Au2CoSn (P-6m2)

Au2CoSn was modelled from Au2CuSn (P-6m2; itself made from AuSn by substitution) by replacing Cu by Co.

GPAW relaxed the cell in PBEsol, with GPAW's PBE PAW data sets, plane waves to 650 eV, Gaussian smearing of 0.1 eV. A copy was also relaxed with the machine-learned potential PET-OMat-S and PBE (VASP).

Computing times, on virtual CPUs of a shared server
Method | k-points | One run
PBEsol (GPAW) | 12×12×7 | 2.3 min on 6 CPUs
PBE (VASP) | 12×12×7 | not given
PET-OMat-S | n/a | under 1 s on 1 CPU
One run is the wall time to compute the 4-atom cell from scratch, at fixed geometry with those k-points, plus any analysis of its bands, orbitals and charges, which differs between methods.

The density of states is a broadened average over interpolated bands, and can be 20% or more from the value at the Fermi level itself. The Fermi velocity is from interpolated bands, which at times puts it 10 to 20% too low. Bulk Au2CoSn was computed with parallel spins. At its relaxed geometry under PBEsol, one antiparallel start ends about 25 meV per magnetic atom lower, so the moment, gap and stability given are not the ground state's.

data_Au2CoSn
_symmetry_space_group_name_H-M 'P-6m2'
_symmetry_Int_Tables_number 187
_cell_length_a 3.795
_cell_length_b 3.795
_cell_length_c 6.204
_cell_angle_alpha 90
_cell_angle_beta 90
_cell_angle_gamma 120
loop_
_atom_site_label
_atom_site_fract_x
_atom_site_fract_y
_atom_site_fract_z
Co1 0.3333 0.6667 0
Sn1 0.6667 0.3333 0.5
Au1 0 0 0.2265

Property | Method and value
Formation energy (eV/atom) | PBEsol gives 0.324, PET-OMat-S gives 0.250, PBE gives 0.267
Spin moment per atom (μB) | PBEsol gives 0.47, PBE gives 0.50
Volume per atom (Å³) | PBEsol gives 19.35, PET-OMat-S gives 20.43, PBE gives 20.36
Bulk modulus (GPa) | PET-OMat-S gives 83
Density of states at E_F (states/eV per atom) | PBEsol gives 1.26, PBE gives 1.00
Mean Fermi velocity (10⁵ m/s) | PBEsol gives 2.3, PBE gives 2.8

It has no band gap in PBEsol, and the states at the Fermi level are mainly Co d.

At 0 K, PET-OMat-S finds no imaginary vibration in a supercell of 32 atoms. In PBEsol it is unstable against its elements.